Relaxed structures: RbLi2BiCl6

In RbLi2BiCl6, every Bi atom was replaced by As, Y, Sb or La. Each began in the structure of RbLi2BiCl6, and the atoms and the lattice relaxed within its symmetry.

RbLi2BiCl6 (R-3), relaxed in PBEsol (VASP):
{"group": "R-3", "cell": {"a": 6.563, "c": 23.504}, "sites": [["Bi", "3b", 0, 0, 0.5], ["Cl", "18f", 0.0005, 0.6516, 0.5614], ["Li", "6c", 0, 0, 0.1702], ["Rb", "3a", 0, 0, 0]]}

RbLi2BiCl6 (R-3), relaxed in r2SCAN (GPAW):
{"group": "R-3", "cell": {"a": 6.628, "c": 23.646}, "sites": [["Bi", "3b", 0, 0, 0.5], ["Cl", "18f", 0, 0.6536, 0.4384], ["Li", "6c", 0, 0, 0.1708], ["Rb", "3a", 0, 0, 0]]}

RbLi2AsCl6 (R-3), relaxed in r2SCAN (VASP):
{"group": "R-3", "cell": {"a": 6.359, "c": 23.472}, "sites": [["As", "3b", 0, 0, 0.5], ["Cl", "18f", 0.0012, 0.6745, 0.4403], ["Li", "6c", 0, 0, 0.1699], ["Rb", "3a", 0, 0, 0]]}

RbLi2AsCl6 (R-3), relaxed in mBEEF (VASP):
{"group": "R-3", "cell": {"a": 6.426, "c": 23.25}, "sites": [["As", "3b", 0, 0, 0.5], ["Cl", "18f", 0.0052, 0.6802, 0.4398], ["Li", "6c", 0, 0, 0.1772], ["Rb", "3a", 0, 0, 0]]}

RbLi2YCl6 (R-3), relaxed in PBEsol (VASP):
{"group": "R-3", "cell": {"a": 6.483, "c": 23.364}, "sites": [["Cl", "18f", 0.0012, 0.3394, 0.5609], ["Li", "6c", 0, 0, 0.1705], ["Rb", "3a", 0, 0, 0], ["Y", "3b", 0, 0, 0.5]]}

RbLi2YCl6 (R-3), relaxed in r2SCAN (VASP):
{"group": "R-3", "cell": {"a": 6.54, "c": 23.556}, "sites": [["Cl", "18f", 0.0001, 0.3389, 0.4393], ["Li", "6c", 0, 0, 0.1705], ["Rb", "3a", 0, 0, 0], ["Y", "3b", 0, 0, 0.5]]}

RbLi2LaCl6 (R-3), relaxed in r2SCAN (VASP):
{"group": "R-3", "cell": {"a": 6.729, "c": 23.579}, "sites": [["Cl", "18f", 0.0003, 0.6464, 0.5614], ["La", "3b", 0, 0, 0.5], ["Li", "6c", 0, 0, 0.1723], ["Rb", "3a", 0, 0, 0]]}

RbLi2YCl6 (R-3), held on the lattice of RbLi2BiCl6, relaxed in PBEsol (VASP):
{"group": "R-3", "cell": {"a": 6.563, "c": 23.504}, "sites": [["Cl", "18f", 0.0021, 0.3302, 0.8935], ["Li", "6c", 0, 0, 0.1711], ["Rb", "3a", 0, 0, 0], ["Y", "3b", 0, 0, 0.5]]}

RbLi2YCl6 (R-3), held on the lattice of RbLi2BiCl6, relaxed in r2SCAN (VASP):
{"group": "R-3", "cell": {"a": 6.618, "c": 23.653}, "sites": [["Cl", "18f", 0.0014, 0.3378, 0.56], ["Li", "6c", 0, 0, 0.1705], ["Rb", "3a", 0, 0, 0], ["Y", "3b", 0, 0, 0.5]]}

RbLi2YCl6 (R-3), held on the lattice of RbLi2BiCl6, relaxed in mBEEF (VASP):
{"group": "R-3", "cell": {"a": 6.637, "c": 23.723}, "sites": [["Cl", "18f", 0.0005, 0.3374, 0.5598], ["Li", "6c", 0, 0, 0.1669], ["Rb", "3a", 0, 0, 0], ["Y", "3b", 0, 0, 0.5]]}
